Relaxed structures: Hf3TiS4Se4

In Hf3TiS4Se4, every Ti atom was replaced by V or Zr. Each began in the structure of Hf3TiS4Se4, and the atoms and the lattice relaxed within its symmetry.

Hf3VS4Se4 (P-3m1), spin-polarized, relaxed in r2SCAN+D3(BJ) (VASP):
{"group": "P-3m1", "cell": {"a": 3.61, "c": 23.98}, "sites": [["Hf", "1a", 0, 0, 0], ["Hf", "2c", 0, 0, 0.254], ["S", "2d", "1/3", "2/3", 0.3139], ["S", "2d", "1/3", "2/3", 0.8061], ["Se", "2d", "1/3", "2/3", 0.0672], ["Se", "2d", "1/3", "2/3", 0.5605], ["V", "1b", 0, 0, 0.5]]}

Hf3VS4Se4 (P-3m1), spin-polarized, relaxed in rev-vdW-DF2 (VASP):
{"group": "P-3m1", "cell": {"a": 3.596, "c": 23.839}, "sites": [["Hf", "1a", 0, 0, 0], ["Hf", "2c", 0, 0, 0.2542], ["S", "2d", "1/3", "2/3", 0.3156], ["S", "2d", "1/3", "2/3", 0.8072], ["Se", "2d", "1/3", "2/3", 0.0689], ["Se", "2d", "1/3", "2/3", 0.5614], ["V", "1b", 0, 0, 0.5]]}

Hf3ZrS4Se4 (P-3m1), relaxed in r2SCAN+D3(BJ) (VASP):
{"group": "P-3m1", "cell": {"a": 3.691, "c": 24.134}, "sites": [["Hf", "1a", 0, 0, 0], ["Hf", "2c", 0, 0, 0.2499], ["S", "2d", "1/3", "2/3", 0.308], ["S", "2d", "1/3", "2/3", 0.8082], ["Se", "2d", "1/3", "2/3", 0.0653], ["Se", "2d", "1/3", "2/3", 0.5666], ["Zr", "1b", 0, 0, 0.5]]}

Hf3ZrS4Se4 (P-3m1), relaxed in rev-vdW-DF2 (VASP):
{"group": "P-3m1", "cell": {"a": 3.679, "c": 24.014}, "sites": [["Hf", "1a", 0, 0, 0], ["Hf", "2c", 0, 0, 0.2499], ["S", "2d", "1/3", "2/3", 0.3092], ["S", "2d", "1/3", "2/3", 0.8095], ["Se", "2d", "1/3", "2/3", 0.0668], ["Se", "2d", "1/3", "2/3", 0.568], ["Zr", "1b", 0, 0, 0.5]]}

Hf3ZrS4Se4 (P-3m1), held on the lattice of Hf3TiS4Se4, relaxed in r2SCAN+D3(BJ) (VASP):
{"group": "P-3m1", "cell": {"a": 3.635, "c": 24.008}, "sites": [["Hf", "1a", 0, 0, 0], ["Hf", "2c", 0, 0, 0.2499], ["S", "2d", "1/3", "2/3", 0.3092], ["S", "2d", "1/3", "2/3", 0.8095], ["Se", "2d", "1/3", "2/3", 0.0665], ["Se", "2d", "1/3", "2/3", 0.5679], ["Zr", "1b", 0, 0, 0.5]]}

Hf3ZrS4Se4 (P-3m1), held on the lattice of Hf3TiS4Se4, relaxed in rev-vdW-DF2 (VASP):
{"group": "P-3m1", "cell": {"a": 3.622, "c": 23.913}, "sites": [["Hf", "1a", 0, 0, 0], ["Hf", "2c", 0, 0, 0.2498], ["S", "2d", "1/3", "2/3", 0.3104], ["S", "2d", "1/3", "2/3", 0.8109], ["Se", "2d", "1/3", "2/3", 0.0681], ["Se", "2d", "1/3", "2/3", 0.5694], ["Zr", "1b", 0, 0, 0.5]]}
